Relaxed structures: MgPd14In

One point defect at a time was put into MgPd14In: Pd vacancy (site 1 of 5); Pd vacancy (site 2 of 5); O interstitial. The perfect cell has 32 atoms. Its lattice was held, and the atoms relaxed.

A neutral Pd vacancy (site 1 of 5) in MgPd14In (P4/mmm), 32-atom cell, relaxed in r2SCAN:
{"group": "I4/mmm", "cell": {"a": 7.843, "c": 15.856}, "sites": [["In", "4d", 0, 0.5, 0.25], ["Mg", "4e", 0, 0, 0.2495], ["Pd", "2a", 0, 0, 0], ["Pd", "4c", 0, 0.5, 0], ["Pd", "8f", 0.25, 0.25, 0.25], ["Pd", "8h", 0.2485, 0.2485, 0.5], ["Pd", "16n", 0, 0.2452, 0.3779], ["Pd", "16n", 0, 0.2502, 0.1241]]}

A neutral Pd vacancy (site 1 of 5) in MgPd14In (P4/mmm), 32-atom cell, relaxed in PBEsol:
{"group": "I4/mmm", "cell": {"a": 7.784, "c": 15.728}, "sites": [["In", "4d", 0, 0.5, 0.25], ["Mg", "4e", 0, 0, 0.2495], ["Pd", "2a", 0, 0, 0], ["Pd", "4c", 0, 0.5, 0], ["Pd", "8f", 0.25, 0.25, 0.25], ["Pd", "8h", 0.2486, 0.2486, 0.5], ["Pd", "16n", 0, 0.2453, 0.3785], ["Pd", "16n", 0, 0.2503, 0.1235]]}

A neutral Pd vacancy (site 2 of 5) in MgPd14In (P4/mmm), 32-atom cell, relaxed in r2SCAN:
{"group": "I4/mmm", "cell": {"a": 7.843, "c": 15.856}, "sites": [["In", "4e", 0, 0, 0.2499], ["Mg", "4d", 0, 0.5, 0.25], ["Pd", "2b", 0, 0, 0.5], ["Pd", "4c", 0, 0.5, 0], ["Pd", "8f", 0.25, 0.25, 0.25], ["Pd", "8h", 0.2491, 0.2491, 0], ["Pd", "16n", 0, 0.2478, 0.1222], ["Pd", "16n", 0, 0.2522, 0.3757]]}

A neutral Pd vacancy (site 2 of 5) in MgPd14In (P4/mmm), 32-atom cell, relaxed in PBEsol:
{"group": "I4/mmm", "cell": {"a": 7.784, "c": 15.728}, "sites": [["In", "4e", 0, 0, 0.2499], ["Mg", "4d", 0, 0.5, 0.25], ["Pd", "2b", 0, 0, 0.5], ["Pd", "4c", 0, 0.5, 0], ["Pd", "8f", 0.25, 0.25, 0.25], ["Pd", "8h", 0.2491, 0.2491, 0], ["Pd", "16n", 0, 0.2478, 0.1216], ["Pd", "16n", 0, 0.2521, 0.3764]]}

A neutral O interstitial in MgPd14In (P4/mmm), 32-atom cell, relaxed in r2SCAN:
{"group": "Imm2", "cell": {"a": 7.843, "b": 15.856, "c": 7.843}, "sites": [["In", "2a", 0, 0, 0.5101], ["In", "2b", 0, 0.5, 0.4871], ["Mg", "2a", 0, 0, 0.9708], ["Mg", "2b", 0, 0.5, 0.9987], ["O", "2a", 0, 0, 0.2182], ["Pd", "4c", 0.2265, 0.5, 0.7432], ["Pd", "4c", 0.2466, 0.5, 0.2441], ["Pd", "4d", 0, 0.1274, 0.7459], ["Pd", "4d", 0, 0.1333, 0.2437], ["Pd", "4d", 0, 0.251, 0.4943], ["Pd", "4d", 0, 0.2517, 0.9918], ["Pd", "4d", 0, 0.3717, 0.745], ["Pd", "4d", 0, 0.374, 0.2408], ["Pd", "8e", 0.2491, 0.2486, 0.7432], ["Pd", "8e", 0.2496, 0.1248, 0.4928], ["Pd", "8e", 0.2496, 0.3736, 0.4935]]}

A neutral O interstitial in MgPd14In (P4/mmm), 32-atom cell, relaxed in PBEsol:
{"group": "Imm2", "cell": {"a": 7.784, "b": 15.728, "c": 7.784}, "sites": [["In", "2a", 0, 0, 0.5113], ["In", "2b", 0, 0.5, 0.4876], ["Mg", "2a", 0, 0, 0.9688], ["Mg", "2b", 0, 0.5, 0.9986], ["O", "2a", 0, 0, 0.2177], ["Pd", "4c", 0.2285, 0.5, 0.7434], ["Pd", "4c", 0.2457, 0.5, 0.2438], ["Pd", "4d", 0, 0.1283, 0.7455], ["Pd", "4d", 0, 0.1332, 0.2437], ["Pd", "4d", 0, 0.2511, 0.4943], ["Pd", "4d", 0, 0.2517, 0.9919], ["Pd", "4d", 0, 0.3717, 0.7449], ["Pd", "4d", 0, 0.3733, 0.2411], ["Pd", "8e", 0.2493, 0.2489, 0.7433], ["Pd", "8e", 0.2497, 0.1255, 0.4929], ["Pd", "8e", 0.2499, 0.3732, 0.4935]]}
